InMnVH6 (P312)

This crystal was modelled from InMnVF6 (P312) by replacing F by H.

How was it computed?
Structure relaxed by PBEsol in the program GPAW.

Computing times, on virtual CPUs of a shared Intel Xeon server
Method | k-points | One run
PBEsol (GPAW) | 7×7×5 | 1.9 min on 2 CPUs
r2SCAN (VASP) | 7×7×5 | not given
HSE06 (VASP) | 8×8×6 | not given
PBEsol+DMFT (w2dynamics) | 10×10×6 | not given
One run is the wall time to compute the 9-atom cell from scratch, at fixed geometry with those k-points, plus any analysis of its bands, orbitals and charges, which differs between methods. HSE06 (VASP) takes its exact exchange from every second k-point along each axis. DMFT's k-points and times are for primitive cells, which can have fewer atoms, and one run covers its bands and all the iterations of its loop.

The cell's proportions changed by 36% as it relaxed. A machine-learned potential finds that this structure, once disturbed, distorts and gains at least 51 meV per atom. The formation energy's elemental references include antiferromagnetic fcc Mn. The density of states is a broadened average over interpolated bands, and can be 20% or more from the value at the Fermi level itself. The spins were started parallel, and another order may lie lower. A review of the runs doubts the band gap and formation energy from r2SCAN (VASP), as the run may have ended in a false, metastable or unconverged electronic or spin state.

Where are the atoms?
The crystal is trigonal (P312). Its primitive cell in JSON:
{"lattice_angstrom": [[2.0916, 0.0, 3.6227], [2.0916, 0.0, -3.6227], [0.0, 5.894, 0.0]], "species": ["H", "H", "H", "H", "H", "H", "V", "Mn", "In"], "fractional": [[0.2983, 0.0062, 0.1848], [0.9938, 0.292, 0.1848], [0.708, 0.7017, 0.1848], [0.9938, 0.7017, 0.8152], [0.708, 0.0062, 0.8152], [0.2983, 0.292, 0.8152], [0.6667, 0.3333, 0.0], [0.0, 0.0, 0.0], [0.3333, 0.6667, 0.5]]}

What does the calculation predict?
Formation energy (eV/atom): PBEsol gives 0.122
Spin moment per atom (μB): PBEsol gives 0.11
Volume per atom (Å³): PBEsol gives 9.92
Density of states at E_F (states/eV per atom): PBEsol gives 0.23

It has no band gap in PBEsol, and the states at the Fermi level are mainly Mn d and V d. mBEEF in the program VASP has no result, as it relaxes the crystal to another structure. Dynamical mean-field theory (PBEsol+DMFT in w2dynamics; U = 6.8 eV and J = 0.76 eV on Mn d; U = 5.8 eV and J = 0.64 eV on V d) describes the paramagnet at 600 K. Such results depend on U and J. The paramagnet is a bad metal, in which d electrons of V scatter too strongly to form quasiparticles, so it has no mass enhancement. It has unscreened d moments of up to 1.0 μB.

What is known of its stability?
In PBEsol it is unstable against its elements.